Mg2Y2Rh4SnSi3 (C2/m)

This crystal was modelled from MgYRh2Ge2 (P-3m1) by replacing Ge by Sn, then replacing 75% of the Sn by Si in an ordered pattern, then rearranging the Si and Sn atoms into a pattern of space group P-1.

Method
The geometry is from r2SCAN (our DFT code, 500 eV cutoff) under symmetry constraints. Single-point runs followed with the hybrid HSE06 (our DFT code). Values from PBEsol (our DFT code) and the machine-learned potential MACE-MPA-0 follow a separate relaxation.

Computing times, on virtual CPUs of a shared AMD EPYC server
Method | k-points | One run
r2SCAN (our DFT code) | 5×5×5 | 2.8 min on 2 CPUs
r2SCAN (VASP) | 5×5×5 | not given
PBEsol (our DFT code) | 5×5×5 | 1.7 min on 2 CPUs
r2SCAN+SOC (our DFT code) | 5×5×5 | 2.3 min on 8 CPUs
HSE06 (our DFT code) | 5×5×5 | 3.3 min on 16 CPUs
HISS (our DFT code) | 5×5×5 | 2.3 min on 16 CPUs
MACE-MPA-0 | n/a | under 1 s on 1 CPU
One run is the wall time to compute the 24-atom cell from scratch, at fixed geometry with those k-points, plus any analysis of its bands, orbitals and charges, which differs between methods.

HSE06 tends to make a metal's bands too wide and its moments too large, so a GGA is often nearer to measurement. The density of states is a broadened average over interpolated bands, and can be 20% or more from the value at the Fermi level itself.

Structure
Monoclinic, C2/m (No. 12), with a = 13.456 Å, b = 8.513 Å, c = 9.956 Å, β = 132.4°
Mg 2b (0, 1/2, 0), 4f (1/4, 1/4, 1/2), 2a (0, 0, 0)
Si 8j (0.1941, 0.250, 0.166), 4i (0.5620, 0, 0.334)
Sn 4i (0.0359, 0, 0.334)
Y 4h (0, 0.281, 1/2), 4i (0.2661, 0, 0.023)
Rh 4i (0.2429, 0, 0.330), 8j (0.0114, 0.258, 0.161), 4i (0.2661, 0, 0.680)

Properties
Method | Formation energy (eV/atom) | Volume per atom (Å³) | Bulk modulus (GPa) | Density of states within 0.4 eV of E_F (states/eV per atom)
r2SCAN | −0.873 | 17.56 | n/a | 0.43
HSE06 | n/a | n/a | n/a | 0.35
PBEsol | −0.846 | 17.15 | n/a | 0.46
MACE-MPA-0 | −0.838 | 17.77 | 103 | n/a

It has no band gap in r2SCAN. It has none in HSE06 or HISS either.

Stability
At 0 K, MACE-MPA-0 finds no imaginary vibration at the zone centre.